Relaxed structures: ZnWO4

In ZnWO4, one W atom in 4 was replaced by Na, Mn or Sn. All runs used one cell of 24 atoms, in which the atoms and the lattice relaxed.

Na substituting for W in ZnWO4 (P2/c), 1 in 4, spin-polarized, relaxed in HSE06:
24
Lattice="-4.7434 0 -5.0586 4.8728 0 -5.0786 -4.8081 -5.8979 0.01" pbc="T T T"
Zn 0.113 -0.921 -8.87
W -2.504 -3.984 -8.802
O -1.253 -2.374 -8.32
O -5.91 -5.249 -8.079
O -3.545 -3.702 -7.392
O 1.244 -0.866 -7.029
Zn -4.776 -4.852 -6.261
Na -2.323 -1.88 -6.331
O -6.299 -3.671 -5.574
O -0.793 -0.559 -5.405
O -1.102 -3.702 -5.27
O 1.496 -2.312 -4.71
O -8.352 -5.249 -4.562
O -3.482 -4.869 -4.594
O -3.393 -2.374 -4.341
W -2.143 -3.984 -3.859
Zn 0.049 -1.171 -3.801
O -6.038 -4.869 -2.989
O -1.399 -2.312 -2.893
O 0.89 -0.559 -2.198
O -3.22 -3.671 -2.009
Zn -4.743 -4.852 -1.322
W -2.388 -1.929 -1.262
O -1.146 -0.866 -0.574

Na substituting for W in ZnWO4 (P2/c), 1 in 4, spin-polarized, relaxed in PBEsol (doubtful: it relaxed to a cell whose proportions differ from the given one's by over 8%):
24
Lattice="-4.6032 0 -5.3238 4.4323 0 -5.0664 -4.5178 -5.7052 -0.1287" pbc="T T T"
Zn -0.15 -0.848 -9.091
W -2.377 -3.752 -9.015
O -1.393 -2.279 -8.534
O -5.868 -5.072 -8.427
O -3.568 -3.625 -7.661
O 0.885 -0.78 -7.128
Zn -4.766 -4.822 -6.678
Na -2.366 -1.908 -6.558
O -5.941 -3.489 -5.789
O -1.164 -3.625 -5.455
O -1.133 -0.49 -5.454
O -7.899 -5.072 -4.947
O -3.471 -4.951 -4.833
O 1.153 -2.219 -4.83
O -3.338 -2.279 -4.582
W -2.354 -3.752 -4.102
Zn -0.064 -0.865 -3.896
O -5.693 -4.951 -3.217
O -1.281 -2.219 -2.963
O -3.222 -3.489 -2.261
O 1.005 -0.49 -2.338
Zn -4.398 -4.822 -1.372
W -2.28 -1.885 -1.363
O -1.013 -0.78 -0.665

Na substituting for W in ZnWO4 (P2/c), 1 in 4, spin-polarized, relaxed in r2SCAN:
24
Lattice="-4.7198 0 -5.0908 4.8006 0 -5.0659 -4.7602 -5.8233 -0.0124" pbc="T T T"
Zn 0.071 -0.913 -8.887
W -2.502 -3.936 -8.822
O -1.27 -2.347 -8.351
O -5.892 -5.195 -8.115
O -3.546 -3.664 -7.399
O 1.168 -0.82 -7.022
Na -2.33 -1.898 -6.354
Zn -4.77 -4.822 -6.31
O -6.231 -3.609 -5.602
O -0.856 -0.561 -5.411
O -1.113 -3.664 -5.309
O 1.451 -2.255 -4.694
O -8.288 -5.195 -4.619
O -3.496 -4.861 -4.612
O -3.389 -2.347 -4.357
W -2.157 -3.936 -3.886
Zn 0.03 -1.039 -3.809
O -5.963 -4.861 -3.031
O -1.39 -2.255 -2.924
O 0.916 -0.561 -2.207
O -3.229 -3.609 -2.041
Zn -4.69 -4.822 -1.332
W -2.37 -1.888 -1.276
O -1.107 -0.82 -0.595

Mn substituting for W in ZnWO4 (P2/c), 1 in 4, spin-polarized, relaxed in HSE06:
24
Lattice="-4.6019 0 -4.9284 4.7154 0 -4.9366 -4.6587 -5.6988 0.0041" pbc="T T T"
W -2.149 -3.835 -8.601
Zn 0.099 -1.023 -8.632
O -5.747 -4.929 -7.92
O -1.258 -2.237 -7.731
O -3.24 -3.429 -7.06
O 1.18 -0.694 -6.877
Zn -4.619 -4.64 -6.228
Mn -2.258 -2.082 -6.164
O -1.116 -0.79 -5.457
O 3.62 -0.694 -5.458
O -1.277 -3.429 -5.267
O -5.906 -3.434 -5.243
O -3.259 -2.237 -4.596
O 1.387 -2.227 -4.643
O -3.507 -4.996 -4.441
O -8.087 -4.929 -4.399
W -2.367 -3.835 -3.726
Zn 0.043 -1.07 -3.699
O -5.725 -4.996 -2.949
O -1.302 -2.227 -2.756
O -3.326 -3.434 -2.148
O 1.201 -0.79 -1.942
Zn -4.613 -4.64 -1.163
W -2.315 -1.787 -1.231

Mn substituting for W in ZnWO4 (P2/c), 1 in 4, spin-polarized, relaxed in PBEsol:
24
Lattice="-4.5709 0 -4.8498 4.6996 0 -4.8729 -4.6352 -5.6529 0.0115" pbc="T T T"
Zn 0.113 -1.02 -8.507
W -2.18 -3.834 -8.444
O -5.667 -4.929 -7.759
O -1.241 -2.21 -7.573
O -3.212 -3.407 -6.935
O 1.2 -0.671 -6.824
O -3.356 -0.803 -6.74
Zn -4.571 -4.614 -6.091
Mn -2.237 -1.82 -6.071
O -1.119 -0.803 -5.402
O 3.596 -0.671 -5.341
O -1.263 -3.407 -5.207
O -5.859 -3.4 -5.141
O -3.233 -2.21 -4.569
O 1.36 -2.224 -4.549
O -3.495 -4.998 -4.385
O -8.078 -4.929 -4.36
W -2.294 -3.834 -3.698
Zn 0.048 -1.022 -3.646
O -5.679 -4.998 -2.884
O -1.263 -2.224 -2.743
O -3.314 -3.4 -2.128
Zn -4.603 -4.614 -1.178
W -2.302 -1.792 -1.21

Mn substituting for W in ZnWO4 (P2/c), 1 in 4, spin-polarized, relaxed in r2SCAN:
24
Lattice="-4.587 0 -4.8523 4.7094 0 -4.8689 -4.6482 -5.67 0.0083" pbc="T T T"
Zn 0.107 -1.028 -8.506
W -2.199 -3.858 -8.444
O -5.692 -4.948 -7.764
O -1.248 -2.225 -7.557
O -3.235 -3.416 -6.947
O 1.203 -0.681 -6.827
O -3.361 -0.785 -6.739
Zn -4.593 -4.62 -6.09
Mn -2.248 -1.813 -6.072
O -1.134 -0.785 -5.405
O 3.598 -0.681 -5.333
O -1.26 -3.416 -5.196
O -5.884 -3.411 -5.134
O -3.247 -2.225 -4.586
O 1.361 -2.232 -4.557
O -3.496 -5.011 -4.39
O -8.099 -4.948 -4.363
W -2.297 -3.858 -3.7
Zn 0.046 -1.037 -3.645
O -5.709 -5.011 -2.884
O -1.269 -2.232 -2.734
O -3.32 -3.411 -2.14
Zn -4.612 -4.62 -1.185
W -2.309 -1.789 -1.211

Sn substituting for W in ZnWO4 (P2/c), 1 in 4, spin-polarized, relaxed in HSE06:
24
Lattice="-4.7006 0 -5.089 4.6856 0 -4.978 -4.6931 -5.77 -0.0555" pbc="T T T"
W -2.306 -3.917 -8.881
Zn -0.013 -1.045 -8.809
O -5.908 -5.042 -8.125
O -1.357 -2.27 -8.021
O -3.408 -3.528 -7.337
O 1.103 -0.734 -6.959
Zn -4.706 -4.703 -6.414
Sn -2.356 -2.061 -6.32
O -6.03 -3.485 -5.466
O -1.025 -0.635 -5.525
O -1.304 -3.528 -5.302
O 1.338 -2.266 -4.725
O -8.19 -5.042 -4.625
O -3.355 -2.27 -4.618
O -3.539 -5.03 -4.528
W -2.406 -3.917 -3.758
Zn -0.006 -1.089 -3.775
O -5.859 -5.03 -3.134
O -1.349 -2.266 -2.825
O -3.368 -3.485 -2.195
O 1.014 -0.635 -2.026
W -2.348 -1.823 -1.286
Zn -4.692 -4.703 -1.247
O -1.114 -0.734 -0.591

Sn substituting for W in ZnWO4 (P2/c), 1 in 4, spin-polarized, relaxed in PBEsol:
24
Lattice="-4.6176 0 -5.0171 4.6597 0 -4.9598 -4.6386 -5.7237 -0.0287" pbc="T T T"
W -2.266 -3.895 -8.759
Zn 0.037 -1.016 -8.73
O -5.735 -5.029 -8.002
O -1.286 -2.258 -7.964
O -3.34 -3.501 -7.221
O 1.151 -0.72 -6.973
Zn -4.626 -4.765 -6.283
Sn -2.293 -1.874 -6.25
O 3.541 -0.72 -5.469
O -5.93 -3.467 -5.37
O -0.988 -0.588 -5.377
O -1.246 -3.501 -5.279
O 1.316 -2.26 -4.678
O -8.128 -5.029 -4.555
O -3.48 -4.995 -4.543
O -3.3 -2.258 -4.536
W -2.32 -3.895 -3.741
Zn 0.016 -0.999 -3.741
O -5.766 -4.995 -2.997
O -1.284 -2.26 -2.805
O -3.315 -3.467 -2.17
O 1.019 -0.588 -2.106
Zn -4.62 -4.765 -1.257
W -2.314 -1.838 -1.261

Sn substituting for W in ZnWO4 (P2/c), 1 in 4, spin-polarized, relaxed in r2SCAN:
24
Lattice="-4.6681 0 -5.0911 4.6349 0 -4.9631 -4.6515 -5.7538 -0.064" pbc="T T T"
W -2.31 -3.912 -8.862
Zn -0.029 -1.008 -8.797
O -5.853 -5.046 -8.121
O -1.35 -2.257 -8.028
O -3.402 -3.523 -7.318
O 1.058 -0.726 -6.95
Zn -4.677 -4.728 -6.395
Sn -2.347 -2.01 -6.316
O -5.974 -3.475 -5.473
O -1.03 -0.619 -5.494
O -1.291 -3.523 -5.314
O 1.305 -2.259 -4.706
O -8.143 -5.046 -4.639
O -3.523 -5.029 -4.552
O -3.343 -2.257 -4.603
W -2.383 -3.912 -3.769
Zn -0.012 -1.047 -3.77
O -5.805 -5.029 -3.116
O -1.33 -2.259 -2.834
O -3.354 -3.475 -2.196
O 1.005 -0.619 -2.047
Zn -4.651 -4.728 -1.274
W -2.33 -1.832 -1.289
O -1.082 -0.726 -0.59

Sn substituting for W in ZnWO4 (P2/c), 1 in 4, spin-polarized, relaxed in r2SCAN+rVV10:
24
Lattice="-4.6448 0 -5.0754 4.6119 0 -4.948 -4.6283 -5.7323 -0.0637" pbc="T T T"
W -2.296 -3.899 -8.833
Zn -0.029 -0.997 -8.77
O -5.824 -5.037 -8.092
O -1.338 -2.254 -8.006
O -3.392 -3.506 -7.296
O 1.049 -0.717 -6.934
Zn -4.651 -4.714 -6.374
Sn -2.335 -1.993 -6.296
O -5.938 -3.459 -5.456
O -1.035 -0.604 -5.468
O -1.277 -3.506 -5.297
O 1.292 -2.256 -4.691
O -8.102 -5.037 -4.628
O -3.332 -2.254 -4.587
O -3.507 -5.019 -4.549
W -2.373 -3.899 -3.76
Zn -0.012 -1.042 -3.759
O -5.774 -5.019 -3.096
O -1.317 -2.256 -2.826
O -3.344 -3.459 -2.189
O 1.011 -0.604 -2.049
Zn -4.63 -4.714 -1.271
W -2.318 -1.825 -1.285
O -1.074 -0.717 -0.584
